Relaxed structures: Cd2Zn2Se3Te

The amount of Ga in Cd2Zn2Se3Te was varied, by putting it in place of one Zn atom in cells of 32 and 16 atoms. In each cell the atoms and the lattice relaxed.

Ga substituting for Zn in Cd2Zn2Se3Te (C2), 12.5% Ga, relaxed in r2SCAN:
32
Lattice="2.7104 6.0741 -5.4424 -2.7094 6.046 5.4116 13.3302 0.0011 -0.017" pbc="T T T"
Cd 14.01 6.058 -4.766
Se 12.016 7.698 -3.985
Se 5.292 4.622 -3.927
Ga 10.076 6.215 -3.294
Se 14.679 4.456 -2.754
Se 7.966 7.523 -2.745
Zn 12.677 9.255 -2.155
Zn 12.691 3.126 -2.145
Zn 5.953 6.196 -2.138
Se 10.773 4.574 -1.484
Se 4.054 7.656 -1.525
Cd 8.74 3.018 -0.741
Cd 2.05 6.06 -0.735
Cd 8.756 9.089 -0.731
Te 6.641 10.824 -0.063
Te 0.039 1.733 -0.002
Te 6.666 4.773 -0.033
Te 13.305 7.811 -0.043
Cd 4.559 3.06 0.679
Cd 11.258 6.048 0.715
Cd 4.565 9.061 0.692
Se 2.553 4.634 1.479
Se 9.239 7.641 1.469
Zn 0.671 3.155 2.124
Zn 7.334 6.177 2.091
Zn 0.668 9.212 2.096
Se -1.339 4.455 2.723
Se 5.311 7.466 2.68
Zn 3.273 6.201 3.251
Se 8.032 4.612 3.886
Se 1.382 7.654 3.891
Cd -0.589 6.038 4.718

Ga substituting for Zn in Cd2Zn2Se3Te (C2), 12.5% Ga, relaxed in PBEsol:
32
Lattice="2.6905 6.0247 -5.3977 -2.6862 5.9979 5.37 13.2328 0.0048 -0.0127" pbc="T T T"
Cd 13.907 6.012 -4.722
Se 5.256 4.584 -3.9
Se 11.926 7.634 -3.949
Ga 10.003 6.156 -3.275
Se 14.573 4.43 -2.725
Se 7.92 7.463 -2.719
Zn 12.597 3.11 -2.128
Zn 5.916 6.144 -2.121
Zn 12.584 9.182 -2.129
Se 10.689 4.547 -1.464
Se 4.028 7.593 -1.506
Cd 8.671 3 -0.731
Cd 2.041 6.011 -0.724
Cd 8.698 9.016 -0.719
Te 6.592 10.73 -0.068
Te 0.03 1.724 -0.001
Te 6.618 4.737 -0.027
Te 13.216 7.751 -0.034
Cd 4.535 3.032 0.674
Cd 11.183 6.01 0.715
Cd 4.535 8.989 0.69
Se 2.543 4.591 1.465
Se 9.176 7.582 1.459
Zn 0.667 3.132 2.111
Zn 7.283 6.13 2.082
Zn 0.668 9.139 2.086
Se -1.331 4.425 2.701
Se 5.275 7.414 2.665
Zn 3.249 6.155 3.224
Se 7.973 4.577 3.866
Se 1.368 7.59 3.87
Cd -0.594 5.993 4.684

Ga substituting for Zn in Cd2Zn2Se3Te (C2), 25% Ga, relaxed in r2SCAN:
16
Lattice="6.7027 -3.043 0.0118 3.9783 3.0079 5.4123 -2.7248 -6.1218 5.4794" pbc="T T T"
Cd 4.607 -3.062 0.773
Se 2.582 -1.46 1.501
Zn 0.678 -2.94 2.135
Se 5.356 -4.681 2.744
Zn 3.314 -5.937 3.332
Zn 3.288 0.074 3.316
Se 1.37 -4.518 3.939
Se 8.087 -1.525 3.994
Cd 6.081 -3.092 4.735
Cd -0.628 -6.117 4.776
Te 3.949 -7.424 5.447
Te 3.998 -1.347 5.422
Cd 1.899 -3.071 6.131
Se 6.621 -4.481 6.927
Ga 4.679 -5.981 7.649
Se 2.537 -4.673 8.175

Ga substituting for Zn in Cd2Zn2Se3Te (C2), 25% Ga, relaxed in PBEsol:
16
Lattice="6.6347 -3.0053 0.0121 3.9486 2.9935 5.3799 -2.7107 -6.0764 5.4421" pbc="T T T"
Cd 4.555 -3.026 0.768
Se 2.555 -1.443 1.495
Zn 0.668 -2.91 2.128
Se 5.29 -4.624 2.729
Zn 3.267 -5.878 3.313
Zn 3.267 0.082 3.286
Se 1.345 -4.471 3.921
Se 8.003 -1.476 3.959
Cd 6.008 -3.047 4.707
Cd -0.608 -6.075 4.752
Te 3.898 -7.37 5.401
Te 3.946 -1.313 5.396
Cd 1.886 -3.05 6.093
Se 6.541 -4.444 6.89
Ga 4.621 -5.939 7.573
Se 2.53 -4.63 8.128
